Relaxed structures: FeAl3

In FeAl3, a fraction x of the Fe atoms was replaced by Ru. Every composition used one cell of 16 atoms with 4 of these sites, and the atoms and the lattice relaxed.

FeAl3 (P42/mnm), relaxed in HSE06 (VASP):
{"group": "P4_2/mnm", "cell": {"a": 6.203, "c": 6.262}, "sites": [["Al", "4c", 0, 0.5, 0], ["Al", "8j", 0.1548, 0.8452, 0.2376], ["Fe", "4f", 0.1552, 0.1552, 0]]}

FeAl3 (P42/mnm), relaxed in PBEsol (VASP):
{"group": "P4_2/mnm", "cell": {"a": 6.234, "c": 6.276}, "sites": [["Al", "4c", 0, 0.5, 0], ["Al", "8j", 0.1559, 0.8441, 0.2379], ["Fe", "4f", 0.1542, 0.1542, 0]]}

Fe3RuAl12 (Amm2), relaxed in PBEsol (VASP):
{"group": "Amm2", "cell": {"a": 6.331, "b": 8.914, "c": 8.908}, "sites": [["Al", "4c", 0.2637, 0, 0.3539], ["Al", "4c", 0.2689, 0, 0.6609], ["Al", "4d", 0, 0.2425, 0.7456], ["Al", "4e", 0.5, 0.2439, 0.2486], ["Al", "8f", 0.2415, 0.1581, 0.9946], ["Fe", "2a", 0, 0, 0.8441], ["Fe", "4e", 0.5, 0.1541, 0.5024], ["Ru", "2a", 0, 0, 0.1549]]}

Fe3RuAl12 (Amm2), relaxed in r2SCAN (VASP):
{"group": "Amm2", "cell": {"a": 6.325, "b": 8.909, "c": 8.916}, "sites": [["Al", "4c", 0.2655, 0, 0.3537], ["Al", "4c", 0.2692, 0, 0.6604], ["Al", "4d", 0, 0.2425, 0.7457], ["Al", "4e", 0.5, 0.2448, 0.249], ["Al", "8f", 0.2405, 0.1583, 0.9947], ["Fe", "2a", 0, 0, 0.8434], ["Fe", "4e", 0.5, 0.1547, 0.5024], ["Ru", "2a", 0, 0, 0.1556]]}

FeRuAl6 (Pmn21), relaxed in PBEsol (VASP):
{"group": "Pmn2_1", "cell": {"a": 6.39, "b": 6.365, "c": 6.365}, "sites": [["Al", "2a", 0, 0.2481, 0.9813], ["Al", "2a", 0, 0.7455, 0.5079], ["Al", "4b", 0.2346, 0.582, 0.1576], ["Al", "4b", 0.2397, 0.8924, 0.846], ["Fe", "2a", 0, 0.5918, 0.8463], ["Ru", "2a", 0, 0.9026, 0.1573]]}

FeRuAl6 (Pmn21), relaxed in r2SCAN (VASP):
{"group": "Pmn2_1", "cell": {"a": 6.401, "b": 6.364, "c": 6.365}, "sites": [["Al", "2a", 0, 0.2489, 0.9835], ["Al", "2a", 0, 0.7438, 0.5073], ["Al", "4b", 0.2343, 0.5827, 0.1574], ["Al", "4b", 0.2374, 0.8931, 0.8453], ["Fe", "2a", 0, 0.5909, 0.8454], ["Ru", "2a", 0, 0.9033, 0.1582]]}

FeRu3Al12 (Amm2), relaxed in PBEsol (VASP):
{"group": "Amm2", "cell": {"a": 6.454, "b": 9.087, "c": 9.098}, "sites": [["Al", "4c", 0.2378, 0, 0.8353], ["Al", "4c", 0.2427, 0, 0.1503], ["Al", "4d", 0, 0.2442, 0.2507], ["Al", "4e", 0.5, 0.2429, 0.7543], ["Al", "8f", 0.2673, 0.1534, 0.5056], ["Fe", "2b", 0.5, 0, 0.6559], ["Ru", "2b", 0.5, 0, 0.3451], ["Ru", "4d", 0, 0.1569, 0.9976]]}

RuAl3 (P42/mnm), relaxed in HSE06 (VASP):
{"group": "P4_2/mnm", "cell": {"a": 6.464, "c": 6.556}, "sites": [["Al", "4c", 0, 0.5, 0], ["Al", "8j", 0.1548, 0.8452, 0.2352], ["Ru", "4f", 0.1581, 0.1581, 0]]}

RuAl3 (P42/mnm), relaxed in PBEsol (VASP):
{"group": "P4_2/mnm", "cell": {"a": 6.487, "c": 6.529}, "sites": [["Al", "4c", 0, 0.5, 0], ["Al", "8j", 0.1554, 0.8446, 0.2357], ["Ru", "4f", 0.1569, 0.1569, 0]]}
